Relaxed structures: W2TiVO8

In W2TiVO8, every W atom was replaced by Nb or Mo. Each began in the structure of W2TiVO8, and the atoms and the lattice relaxed within its symmetry.

Nb2TiVO8 (Pmmm), spin-polarized, relaxed in PBE (Quantum ESPRESSO):
{"group": "Pmmm", "cell": {"a": 3.0, "b": 6.649, "c": 6.768}, "sites": [["Nb", "1a", 0, 0, 0], ["Nb", "1g", 0, 0.5, 0.5], ["O", "2m", 0, 0.3052, 0], ["O", "2n", 0, 0.1992, 0.5], ["O", "2s", 0.5, 0, 0.1995], ["O", "2t", 0.5, 0.5, 0.2961], ["Ti", "1f", 0.5, 0.5, 0], ["V", "1d", 0.5, 0, 0.5]]}

Nb2TiVO8 (Pmmm), spin-polarized, relaxed in r2SCAN (VASP):
{"group": "Pmmm", "cell": {"a": 3.015, "b": 6.598, "c": 6.7}, "sites": [["Nb", "1a", 0, 0, 0], ["Nb", "1g", 0, 0.5, 0.5], ["O", "2m", 0, 0.306, 0], ["O", "2n", 0, 0.2022, 0.5], ["O", "2s", 0.5, 0, 0.1951], ["O", "2t", 0.5, 0.5, 0.2965], ["Ti", "1f", 0.5, 0.5, 0], ["V", "1d", 0.5, 0, 0.5]]}
